Computed properties of SrYPt2Zn2 (P-3m1)

The starting structure is a calculated one from the Alexandria database (agm004752032).

r2SCAN: meta-GGA DFT (our DFT code), gave the structure
HSE06: hybrid DFT (our DFT code), relaxed for itself
PBEsol: plane-wave DFT (our DFT code), relaxed for itself
PET-OMat-S: machine-learned potential, relaxed for itself

Computing times, on virtual CPUs of a shared AMD EPYC server
Method | k-points | One run
r2SCAN (our DFT code) | 9×9×5 | 41 s on 1 CPU
PBEsol (our DFT code) | 9×9×5 | 8.5 s on 1 CPU
revTPSS (VASP) | 9×9×5 | not given
HSE06 (our DFT code) | 7×7×4 | 39 s on 4 CPUs
PET-OMat-S | n/a | under 1 s on 1 CPU
One run is the wall time to compute the 6-atom cell from scratch, at fixed geometry with those k-points, plus any analysis of its bands, orbitals and charges, which differs between methods.

HSE06 tends to make a metal's bands too wide and its moments too large, so a GGA is often nearer to measurement. The density of states is a broadened average over interpolated bands, and can be 20% or more from the value at the Fermi level itself.

{"space_group": "P-3m1 (No. 164)", "abc_angstrom": [4.399, 4.399, 7.789], "angles": [90, 90, 120], "sites": [["Zn", "2d", 0.6667, 0.3333, 0.2814], ["Sr", "1a", 0, 0, 0], ["Y", "1b", 0, 0, 0.5], ["Pt", "2d", 0.3333, 0.6667, 0.2907]]}

At 0 K, r2SCAN finds no imaginary vibration at the zone centre.

Property | r2SCAN | HSE06 | PBEsol | PET-OMat-S
Formation energy (eV/atom) | −0.896 | −0.875 | −0.779 | −0.834
Volume per atom (Å³) | 21.76 | 22.26 | 21.12 | 22.21
Bulk modulus (GPa) | n/a | 68 | 75 | 68
Density of states at E_F (states/eV per atom) | 0.56 | 0.65 | 0.57 | n/a
Shear modulus (GPa) | n/a | n/a | 23 | 22
Debye temperature from elasticity (K) | n/a | n/a | 191 | 190
Highest phonon at Γ (cm⁻¹) | 201 | 200 | 204 | 191

It has no band gap in r2SCAN. It has none in HSE06 either. With 12×12×6 k-points in place of 9×9×5, r2SCAN gives a density of states at E_F of 0.61 states/eV per atom.